Relaxed structures: CsMo3Te3

The outermost plane of Cs on both faces of a (10-10) film of CsMo3Te3 was replaced by Na, K or Rb. The film has 14 atoms in its cell. They relaxed, at the in-plane lattice that an earlier step gave it.

A (10-10) film of CsMo3Te3, about 9 Å thick, relaxed in PBEsol:
14
Lattice="10.0887 0 0 0 4.5692 0 0 0 18.9797" pbc="T T F"
Te 3.844 3.427 6.509
Cs 10.08 3.427 6.747
Te 7.007 1.142 6.923
Mo 4.461 1.142 8.083
Mo 5.983 3.427 8.294
Te 1.823 1.142 9.037
Mo 3.529 3.427 9.285
Mo 6.56 1.142 9.694
Te 8.265 3.427 9.943
Mo 4.106 1.142 10.685
Mo 5.627 3.427 10.896
Te 3.081 3.427 12.056
Cs 0.009 1.142 12.233
Te 6.244 1.142 12.471

A (10-10) film of CsMo3Te3, about 9 Å thick, relaxed in r2SCAN:
14
Lattice="10.0887 0 0 0 4.5692 0 0 0 18.9797" pbc="T T F"
Te 3.827 3.427 6.473
Cs 10.087 3.427 6.604
Te 7.015 1.142 6.875
Mo 4.456 1.142 8.085
Mo 5.978 3.427 8.288
Te 1.786 1.142 9.053
Mo 3.529 3.427 9.293
Mo 6.56 1.142 9.686
Te 8.303 3.427 9.927
Mo 4.111 1.142 10.691
Mo 5.633 3.427 10.895
Te 3.074 3.427 12.105
Cs 0.001 1.142 12.376
Te 6.261 1.142 12.507

A (10-10) film of CsMo3Te3, about 9 Å thick, with Na for the outermost Cs, relaxed in PBEsol:
14
Lattice="10.0887 0 0 0 4.5692 0 0 0 18.962" pbc="T T F"
Te 4.475 3.427 6.346
Te 7.484 1.142 7.339
Na 9.762 3.427 7.871
Mo 4.765 1.142 7.985
Te 1.961 1.142 8.344
Mo 6.216 3.427 8.51
Mo 3.601 3.427 8.979
Mo 6.488 1.142 9.983
Mo 3.873 1.142 10.452
Te 8.128 3.427 10.618
Mo 5.324 3.427 10.977
Na 0.326 1.142 11.091
Te 2.605 3.427 11.623
Te 5.613 1.142 12.616

A (10-10) film of CsMo3Te3, about 9 Å thick, with Na for the outermost Cs, relaxed in r2SCAN:
14
Lattice="10.0887 0 0 0 4.5692 0 0 0 18.962" pbc="T T F"
Te 4.407 3.427 6.321
Te 7.48 1.142 7.266
Na 9.756 3.427 7.792
Mo 4.739 1.142 7.989
Te 1.901 1.142 8.39
Mo 6.195 3.427 8.485
Mo 3.593 3.427 9.006
Mo 6.495 1.142 9.956
Mo 3.893 1.142 10.477
Te 8.187 3.427 10.572
Mo 5.35 3.427 10.973
Na 0.333 1.142 11.17
Te 2.609 3.427 11.696
Te 5.682 1.142 12.641

A (10-10) film of CsMo3Te3, about 9 Å thick, with K for the outermost Cs, relaxed in PBEsol:
14
Lattice="10.0887 0 0 0 4.5692 0 0 0 18.962" pbc="T T F"
Te 3.991 3.427 6.452
Te 7.15 1.142 7.017
K 9.945 3.427 7.143
Mo 4.542 1.142 8.044
Mo 6.048 3.427 8.339
Te 1.85 1.142 8.836
Mo 3.544 3.427 9.197
Mo 6.545 1.142 9.765
Te 8.239 3.427 10.126
Mo 4.041 1.142 10.623
Mo 5.547 3.427 10.918
K 0.144 1.142 11.819
Te 2.939 3.427 11.945
Te 6.097 1.142 12.51

A (10-10) film of CsMo3Te3, about 9 Å thick, with K for the outermost Cs, relaxed in r2SCAN:
14
Lattice="10.0887 0 0 0 4.5692 0 0 0 18.962" pbc="T T F"
Te 3.902 3.427 6.437
Te 7.133 1.142 6.939
K 10.008 3.427 7.018
Mo 4.512 1.142 8.054
Mo 6.02 3.427 8.312
Te 1.801 1.142 8.913
Mo 3.538 3.427 9.232
Mo 6.551 1.142 9.73
Te 8.288 3.427 10.049
Mo 4.068 1.142 10.65
Mo 5.577 3.427 10.908
K 0.081 1.142 11.944
Te 2.956 3.427 12.023
Te 6.187 1.142 12.526

A (10-10) film of CsMo3Te3, about 9 Å thick, with Rb for the outermost Cs, relaxed in PBEsol:
14
Lattice="10.0887 0 0 0 4.5692 0 0 0 18.962" pbc="T T F"
Te 3.877 3.427 6.485
Te 7.06 1.142 6.946
Rb 10.048 3.427 6.926
Mo 4.487 1.142 8.064
Mo 6.002 3.427 8.301
Te 1.832 1.142 8.969
Mo 3.534 3.427 9.253
Mo 6.554 1.142 9.709
Te 8.256 3.427 9.994
Mo 4.087 1.142 10.661
Mo 5.601 3.427 10.898
Rb 0.04 1.142 12.036
Te 3.029 3.427 12.016
Te 6.212 1.142 12.477

A (10-10) film of CsMo3Te3, about 9 Å thick, with Rb for the outermost Cs, relaxed in r2SCAN:
14
Lattice="10.0887 0 0 0 4.5692 0 0 0 18.962" pbc="T T F"
Te 3.839 3.427 6.456
Rb 10.07 3.427 6.814
Te 7.065 1.142 6.892
Mo 4.476 1.142 8.068
Mo 5.992 3.427 8.29
Te 1.792 1.142 8.998
Mo 3.532 3.427 9.267
Mo 6.556 1.142 9.695
Te 8.297 3.427 9.964
Mo 4.097 1.142 10.672
Mo 5.613 3.427 10.894
Rb 0.019 1.142 12.148
Te 3.024 3.427 12.07
Te 6.25 1.142 12.506
